Crystal record: CsYBiH (P3m1)

CsYBiH was modelled from CsInBiH (P3m1) by replacing In by Y.

Method
r2SCAN: meta-GGA DFT (our DFT code), gave the structure
HSE06: hybrid DFT (VASP), relaxed for itself
PBEsol: plane-wave DFT (our DFT code), relaxed for itself
PET-MAD-S 1.6: machine-learned potential, relaxed for itself

Computing times, on virtual CPUs of a shared Intel Xeon server
Method | k-points | One run
r2SCAN (our DFT code) | 7×7×4 | 37 s on 1 CPU
r2SCAN (VASP) | 7×7×4 | not given
PBEsol (our DFT code) | 7×7×4 | 22 s on 1 CPU
r2SCAN+D3(BJ)-ATM (our DFT code) | 7×7×4 | 20 s on 1 CPU
SCAN0 (VASP) | 4×4×3 | not given
HSE06 (VASP) | 4×4×3 | not given
PET-MAD-S 1.6 | n/a | under 1 s on 1 CPU
One run is the wall time to compute the 4-atom cell from scratch, at fixed geometry with those k-points, plus any analysis of its bands, orbitals and charges, which differs between methods. Semilocal runs correct the energies, forces and stresses of SCAN0 (VASP) and HSE06 (VASP) for a coarse k-mesh, and a single run's time leaves them out.

Spin-orbit coupling is left out of the properties listed below, though the crystal holds Bi. The HSE06 k-mesh is coarse, which can put its gap about 0.05 eV off.

Structure
The crystal is trigonal (P3m1). Its primitive cell in extended XYZ format, in Å:
4
Lattice="5.0781 0 0 -2.5391 4.3978 0 0 0 6.9449" pbc="T T T"
H 0 2.932 1.025
Y 0 2.932 3.086
Cs 0 0 6.839
Bi 2.539 1.466 3.88

Cs has 3 H at 3.14 Å.

Properties
Band gap (eV): r2SCAN gives 2.15, HSE06 gives 2.48, PBEsol gives 1.81
Formation energy (eV/atom): r2SCAN gives −0.606, HSE06 gives −0.558, PBEsol gives −0.429, PET-MAD-S 1.6 gives −0.597
Volume per atom (Å³): r2SCAN gives 38.77, HSE06 gives 38.94, PBEsol gives 36.90, PET-MAD-S 1.6 gives 38.26
Mean static permittivity: r2SCAN gives 8.8, PBEsol gives 9.6
Bulk modulus (GPa): PBEsol gives 16, PET-MAD-S 1.6 gives 18
Mean electronic permittivity: r2SCAN gives 5.33, PBEsol gives 6.09

In r2SCAN the gap is nearly direct; the valence edge is mainly Bi p and Y d; the conduction edge is mainly Y d. SCAN0 typically makes a semiconductor's gap 0.7 eV too wide. The hybrid SCAN0 in the program VASP disagrees on the band gap, giving 3.32 eV.

Stability
At 0 K, r2SCAN finds no imaginary vibration at the zone centre.